Orthorhombic Ag2SnGeTe4 from first principles

The starting structure is a calculated one from the Alexandria database (agm004810226).

The geometry is from r2SCAN (our DFT code, 500 eV cutoff) under symmetry constraints. Values from PBEsol (our DFT code), the machine-learned potential PET-OMat-S and the hybrid HSE06 (our DFT code) follow a separate relaxation.

Computing times, on virtual CPUs of a shared AMD EPYC server
Method | k-points | One run
r2SCAN (our DFT code) | 6×6×6 | 2.2 min on 1 CPU
PBEsol (our DFT code) | 6×6×6 | 78 s on 1 CPU
SCAN+rVV10 (VASP) | 6×6×6 | not given
r2SCAN+D3(BJ) (VASP) | 6×6×6 | not given
HSE06 (our DFT code) | 6×6×6 | 2.5 min on 8 CPUs
PET-OMat-S | n/a | under 1 s on 1 CPU
One run is the wall time to compute the 8-atom cell from scratch, at fixed geometry with those k-points, plus any analysis of its bands, orbitals and charges, which differs between methods.

The density of states is a broadened average over interpolated bands, and can be 20% or more from the value at the Fermi level itself.

data_Ag2SnGeTe4
_symmetry_space_group_name_H-M 'Fmm2'
_symmetry_Int_Tables_number 42
_cell_length_a 8.61
_cell_length_b 10.254
_cell_length_c 11.82
_cell_angle_alpha 90
_cell_angle_beta 90
_cell_angle_gamma 90
loop_
_atom_site_label
_atom_site_fract_x
_atom_site_fract_y
_atom_site_fract_z
Ge1 0 0 0.7573
Ag1 0.25 0.25 0.4984
Sn1 0 0 0.2248
Te1 0 0.2801 0.149
Te2 0.2565 0 0.3952

Property | r2SCAN | PBEsol | PET-OMat-S | HSE06
Formation energy (eV/atom) | −0.095 | −0.028 | −0.107 | −0.144
Volume per atom (Å³) | 32.61 | 31.35 | 33.78 | 32.88
Bulk modulus (GPa) | n/a | 35 | 27 | n/a
Density of states at E_F (states/eV per atom) | 0.06 | 0.13 | n/a | n/a
Shear modulus (GPa) | n/a | 12 | 10 | n/a
Debye temperature from elasticity (K) | n/a | 148 | 135 | n/a
Highest phonon at Γ (cm⁻¹) | 218 | 216 | 202 | n/a

It has no band gap in r2SCAN.

At 0 K, r2SCAN finds no imaginary vibration at the zone centre.